Relaxed structures: RbScHgF6

The amount of O in RbScHgF6 was varied, by putting it in place of one F atom in cells of 54, 27 and 9 atoms. In each cell the atoms and the lattice relaxed.

RbScHgF6 (P312), relaxed in PBEsol (our DFT code):
{"group": "P312", "cell": {"a": 5.881, "c": 5.764}, "sites": [["F", "6l", 0.2977, 0.0277, 0.3033], ["Hg", "1f", "2/3", "1/3", 0.5], ["Rb", "1c", "1/3", "2/3", 0], ["Sc", "1b", 0, 0, 0.5]]}

RbScHgF6 (P312), relaxed in r2SCAN (our DFT code):
{"group": "P312", "cell": {"a": 5.905, "c": 5.728}, "sites": [["F", "6l", 0.2979, 0.0281, 0.3028], ["Hg", "1f", "2/3", "1/3", 0.5], ["Rb", "1c", "1/3", "2/3", 0], ["Sc", "1b", 0, 0, 0.5]]}

RbScHgF6 (P312), relaxed in SOGGA (VASP):
{"group": "P312", "cell": {"a": 5.893, "c": 5.707}, "sites": [["F", "6l", 0.2978, 0.028, 0.3012], ["Hg", "1f", "2/3", "1/3", 0.5], ["Rb", "1c", "1/3", "2/3", 0], ["Sc", "1b", 0, 0, 0.5]]}

RbScHgF6 (P312), relaxed in PBE0 (VASP):
{"group": "P312", "cell": {"a": 5.942, "c": 5.777}, "sites": [["F", "6l", 0.2981, 0.0286, 0.3051], ["Hg", "1f", "2/3", "1/3", 0.5], ["Rb", "1c", "1/3", "2/3", 0], ["Sc", "1b", 0, 0, 0.5]]}

O substituting for F in RbScHgF6 (P312), 2.78% O, spin-polarized, relaxed in HSE06 (our DFT code) (doubtful: the result may have an error that comes from the set-up or the analysis):
54
Lattice="0.0402 10.2721 0.0411 8.8793 -5.1012 -0.0137 2.9375 -5.1702 -11.7071" pbc="T T T"
Rb 5.915 -0.037 -11.678
F 8.018 -7.235 -10.095
F 10.613 -8.511 -9.897
F 11.108 -4.966 -9.874
F 10.919 -2.049 -9.885
F 8.232 0.124 -9.933
F 4.643 1.728 -9.872
O 5.176 -5.051 -9.819
F 7.569 -3.327 -9.822
F 4.976 -2.048 -9.81
Hg 5.979 3.492 -8.859
Hg 2.941 -1.754 -8.782
Hg 8.927 -1.718 -8.765
Sc 8.912 1.705 -8.847
Sc 3.006 1.662 -8.735
Sc 5.966 -3.357 -8.599
F 7.115 1.961 -7.83
F 9.787 -7.182 -7.733
F 10.155 -3.264 -7.652
F 4.195 -3.345 -7.634
F 6.903 -1.909 -7.596
F 3.628 0.109 -7.587
F 9.496 0.216 -7.602
F 3.937 3.01 -7.591
F 6.671 -4.814 -7.471
Rb 8.933 -5.137 -5.852
Rb 5.919 0.118 -5.848
Rb 2.948 5.072 -5.835
F 7.612 -3.266 -4.056
F 4.964 -1.999 -4.069
F 8.179 0.21 -4.052
F 7.919 3.1 -4.07
F 2.26 0.193 -4.004
F 4.643 1.868 -3.999
F 2.006 3.093 -3.992
F 5.221 5.345 -4.038
F 1.704 7 -4.045
Sc 5.914 -3.401 -2.964
Hg 2.96 -1.712 -2.939
Hg 8.875 -1.689 -2.926
Sc 2.969 1.713 -2.857
Sc 8.906 1.739 -2.937
Hg 5.928 3.451 -2.929
F 6.882 -2.032 -1.817
F 7.234 1.912 -1.799
F 0.721 5.309 -1.793
F 6.648 5.33 -1.799
F 4.266 6.998 -1.801
F 0.992 8.227 -1.8
F 3.66 0.174 -1.744
F 1.282 1.865 -1.749
F 3.956 3.084 -1.746
Rb 5.989 0.062 -0.016
Rb 8.85 5.118 -0.041

O substituting for F in RbScHgF6 (P312), 2.78% O, spin-polarized, relaxed in PBEsol (our DFT code) (doubtful: the result may have an error that comes from the set-up or the analysis):
54
Lattice="0.0418 10.1991 0.0405 8.782 -5.0633 -0.0205 2.9138 -5.1327 -11.5804" pbc="T T T"
Rb 5.861 -0.026 -11.557
F 7.94 -7.202 -10.064
F 8.131 0.106 -9.859
F 10.509 -8.489 -9.815
O 5.25 -4.995 -9.772
F 10.966 -4.908 -9.781
F 4.596 1.72 -9.783
F 7.518 -3.328 -9.708
F 4.933 -2.025 -9.724
F 10.838 -1.992 -9.746
Sc 8.801 1.7 -8.794
Hg 5.884 3.522 -8.759
Hg 2.899 -1.747 -8.707
Hg 8.831 -1.697 -8.649
Sc 2.991 1.642 -8.623
Sc 5.898 -3.347 -8.505
F 6.983 1.972 -7.789
F 9.647 -7.108 -7.67
F 4.103 -3.378 -7.586
F 10.07 -3.219 -7.516
F 6.821 -1.891 -7.491
F 3.592 0.088 -7.477
F 9.34 0.241 -7.486
F 3.979 2.943 -7.448
F 6.551 -4.769 -7.304
Rb 8.839 -5.102 -5.793
Rb 5.869 0.137 -5.796
Rb 2.907 5.027 -5.777
F 4.928 -1.978 -4.06
F 7.839 3.076 -4.063
F 7.543 -3.255 -4.039
F 2.233 0.2 -3.992
F 8.091 0.21 -4.042
F 4.605 1.851 -3.977
F 1.994 3.078 -3.973
F 5.153 5.308 -4.014
F 1.697 6.944 -4.034
Sc 5.857 -3.378 -2.937
Hg 2.937 -1.696 -2.922
Hg 8.778 -1.673 -2.897
Sc 8.817 1.727 -2.918
Hg 5.872 3.435 -2.892
Sc 2.943 1.703 -2.828
F 6.799 -2.005 -1.781
F 7.16 1.892 -1.764
F 0.731 5.273 -1.756
F 6.607 5.3 -1.761
F 4.22 6.937 -1.769
F 0.987 8.171 -1.766
F 3.626 0.17 -1.711
F 1.271 1.85 -1.707
F 3.918 3.061 -1.698
Rb 5.894 0.064 -0.023
Rb 8.817 5.077 -0.029

O substituting for F in RbScHgF6 (P312), 2.78% O, spin-polarized, relaxed in r2SCAN (our DFT code) (doubtful: the result may have an error that comes from the set-up or the analysis):
54
Lattice="0.0373 10.2427 0.042 8.8251 -5.089 -0.0079 2.9122 -5.158 -11.4963" pbc="T T T"
F 7.946 -7.252 -9.983
F 8.183 0.091 -9.786
F 10.549 -8.524 -9.726
O 5.136 -4.992 -9.682
F 11.018 -4.93 -9.696
F 10.898 -2.014 -9.666
F 4.632 1.705 -9.693
F 7.53 -3.348 -9.645
F 4.969 -1.995 -9.626
Sc 8.828 1.687 -8.697
Hg 5.933 3.522 -8.739
Hg 2.904 -1.754 -8.649
Hg 8.879 -1.725 -8.59
Sc 3.009 1.648 -8.54
Sc 5.924 -3.34 -8.424
F 7.031 1.961 -7.699
F 9.685 -7.143 -7.604
F 4.127 -3.376 -7.51
F 10.108 -3.244 -7.446
F 6.87 -1.907 -7.406
F 3.588 0.074 -7.401
F 9.38 0.224 -7.407
F 3.976 2.957 -7.38
F 6.598 -4.811 -7.291
Rb 5.901 0.163 -5.762
Rb 8.882 -5.139 -5.749
Rb 2.909 5.031 -5.745
F 7.585 -3.278 -4.003
F 4.953 -1.974 -4.041
F 8.115 0.201 -3.994
F 7.859 3.074 -4.041
F 5.173 5.335 -4.012
F 1.691 6.973 -4.016
F 2.217 0.208 -3.939
F 4.613 1.834 -3.922
F 2.01 3.098 -3.91
Sc 5.875 -3.392 -2.931
Hg 2.946 -1.703 -2.918
Hg 8.815 -1.685 -2.86
Sc 8.849 1.732 -2.887
Hg 5.881 3.446 -2.893
Sc 2.945 1.703 -2.769
F 6.823 -2.03 -1.759
F 6.589 5.313 -1.751
F 4.222 6.967 -1.772
F 0.982 8.213 -1.762
F 3.617 0.155 -1.66
F 1.263 1.87 -1.659
F 7.189 1.921 -1.736
F 3.947 3.058 -1.655
F 0.72 5.301 -1.735
Rb 5.945 0.07 -0.019
Rb 2.976 5.131 0.019
Rb 8.782 5.086 -0.047

O substituting for F in RbScHgF6 (P312), 5.56% O, spin-polarized, relaxed in HSE06 (our DFT code) (doubtful: the result may have an error that comes from the set-up or the analysis):
27
Lattice="2.915 -5.1635 -5.8845 -5.9561 -0.0877 -5.8709 2.9911 5.1199 -5.8058" pbc="T T T"
F -1.763 -3.388 -13.535
F 3.666 0.24 -13.311
Rb -0.071 -0.155 -11.713
F 2.138 3.023 -10.081
F -3.729 0.079 -9.875
F 2.26 0.086 -9.946
F -1.305 1.667 -9.884
F 1.604 -3.362 -9.834
F -0.994 -2.099 -9.832
Sc 2.973 1.668 -8.889
Hg 0.032 3.446 -8.895
Hg -3.036 -1.818 -8.815
Hg 2.967 -1.752 -8.779
Sc -2.941 1.599 -8.742
Sc -0.005 -3.403 -8.617
F 1.174 1.932 -7.864
F -1.789 -3.41 -7.676
F 3.878 3.046 -7.711
F 0.94 -1.967 -7.608
F -2.336 0.043 -7.591
F 3.537 0.181 -7.624
F -2.004 2.948 -7.606
Rb 0.032 0.112 -5.876
Rb 2.988 5.053 -5.865
F 1.734 -3.405 -4.062
O -3.695 0.072 -3.982
F 2.043 3.066 -4.017

O substituting for F in RbScHgF6 (P312), 5.56% O, spin-polarized, relaxed in PBEsol (our DFT code) (doubtful: the result may have an error that comes from the set-up or the analysis):
27
Lattice="2.8782 -5.1268 -5.8297 -5.8561 -0.0989 -5.7934 2.9672 5.0844 -5.7456" pbc="T T T"
F -1.682 -3.348 -13.336
F 3.638 0.25 -13.059
Rb -0.082 -0.179 -11.592
F 2.201 0.068 -9.882
F -3.677 0.09 -9.785
F -1.257 1.655 -9.801
F 4.684 1.654 -9.801
F 1.622 -3.365 -9.709
F -0.952 -2.077 -9.712
F -3.793 2.992 -9.742
Sc 2.921 1.658 -8.857
Hg 0.016 3.484 -8.773
Hg -2.996 -1.832 -8.74
Hg 2.936 -1.726 -8.678
Sc -2.86 1.563 -8.637
Sc 0.014 -3.4 -8.484
F 1.116 1.934 -7.822
F 3.804 3.038 -7.659
F -1.801 -3.482 -7.621
F 0.941 -1.942 -7.484
F -2.293 0 -7.489
F 3.452 0.206 -7.528
F -1.861 2.848 -7.45
Rb -5.771 -0.168 -5.835
Rb 0.009 0.132 -5.822
F -0.836 -2.092 -4.315
O -3.489 0.105 -3.974

O substituting for F in RbScHgF6 (P312), 5.56% O, spin-polarized, relaxed in r2SCAN (our DFT code) (doubtful: the result may have an error that comes from the set-up or the analysis):
27
Lattice="2.884 -5.1545 -5.7742 -5.9038 -0.0864 -5.7673 2.9539 5.1035 -5.6932" pbc="T T T"
F -1.733 -3.359 -13.221
F 3.548 0.208 -12.98
Rb -0.091 -0.182 -11.525
F 2.099 2.989 -9.993
F 2.21 0.048 -9.807
F -3.723 0.11 -9.707
F -1.271 1.64 -9.711
F 4.682 1.66 -9.715
F -3.824 3.008 -9.675
F 1.603 -3.402 -9.613
F -0.948 -2.044 -9.62
Sc 2.91 1.647 -8.77
Hg 0.019 3.484 -8.789
Hg -3.032 -1.815 -8.701
Hg 2.943 -1.751 -8.606
Sc -2.889 1.585 -8.548
Sc -0.015 -3.391 -8.403
F 1.119 1.935 -7.755
F 3.788 3.051 -7.6
F -1.835 -3.433 -7.544
F 0.95 -1.979 -7.381
F -2.339 0.007 -7.406
F 3.445 0.196 -7.448
F -1.91 2.887 -7.394
Rb 0.026 0.164 -5.793
Rb 2.967 5.018 -5.778
O -3.649 0.139 -3.954

O substituting for F in RbScHgF6 (P312), 16.7% O, spin-polarized, relaxed in HSE06 (our DFT code) (doubtful):
9
Lattice="-0.0313 -0.1286 -5.8362 2.9251 -5.12 -0.098 -3.0904 -5.2148 -0.13" pbc="T T T"
F -0.831 -2.203 -4.218
O -0.849 -5.192 -4.08
F 1.677 -3.626 -3.968
Hg -0.031 -6.878 -3.223
Sc 0.034 -3.446 -2.902
F -1.908 -3.271 -2.072
F 0.869 -2.027 -1.84
F 0.439 -4.907 -1.626
Rb 2.905 -5.089 -0.198

O substituting for F in RbScHgF6 (P312), 16.7% O, spin-polarized, relaxed in PBEsol (our DFT code) (doubtful: the result may have an error that comes from the set-up or the analysis):
9
Lattice="-0.0229 -0.1323 -5.7433 2.9389 -5.1082 -0.1047 -2.9732 -5.1284 -0.1296" pbc="T T T"
F -0.781 -2.248 -4.222
O -0.792 -5.15 -3.986
F 1.706 -3.678 -3.906
Hg 0.13 -6.772 -3.258
Sc 0.088 -3.429 -2.831
F 1.064 -8.3 -2.156
F 0.873 -1.969 -1.815
F 0.439 -4.841 -1.504
Rb -0.018 -10.196 -0.338

O substituting for F in RbScHgF6 (P312), 16.7% O, spin-polarized, relaxed in r2SCAN (our DFT code) (doubtful: the result may have an error that comes from the set-up or the analysis):
9
Lattice="-0.0411 -0.1244 -5.6236 2.9396 -5.1589 -0.085 -2.9802 -5.1825 -0.128" pbc="T T T"
F -0.742 -2.224 -4.13
O -0.814 -5.174 -3.968
F 1.744 -3.735 -3.766
Hg 0.079 -6.842 -3.183
Sc 0.068 -3.46 -2.768
F 1.077 -8.339 -2.059
F 0.93 -2.043 -1.726
F 0.332 -4.92 -1.453
Rb -0.061 -10.285 -0.378

O substituting for F in RbScHgF6 (P312), 16.7% O, spin-polarized, relaxed in SOGGA (VASP) (doubtful: the result may have an error that comes from the set-up or the analysis):
9
Lattice="-0.0306 -0.1204 -5.6883 2.9368 -5.125 -0.0886 -2.9582 -5.1373 -0.1214" pbc="T T T"
F -0.769 -2.221 -4.168
O -0.788 -5.128 -3.978
F 1.717 -3.674 -3.861
Hg 0.107 -6.786 -3.221
Sc 0.08 -3.435 -2.793
F 1.071 -8.318 -2.095
F 0.911 -1.997 -1.76
F 0.413 -4.876 -1.477
Rb -0.014 -10.22 -0.329

O substituting for F in RbScHgF6 (P312), 16.7% O, spin-polarized, relaxed in PBE0 (VASP) (doubtful: the result may have an error that comes from the set-up or the analysis):
9
Lattice="-0.0424 -0.1147 -5.802 2.9183 -5.1294 -0.0794 -3.0788 -5.2215 -0.1226" pbc="T T T"
F -0.839 -2.163 -4.163
O -0.857 -5.157 -4.079
F 1.677 -3.6 -3.948
Hg -0.064 -6.89 -3.203
Sc 0.017 -3.453 -2.871
F -1.9 -3.285 -2.03
F 0.897 -2.051 -1.792
F 0.44 -4.944 -1.618
Rb 2.896 -5.098 -0.189
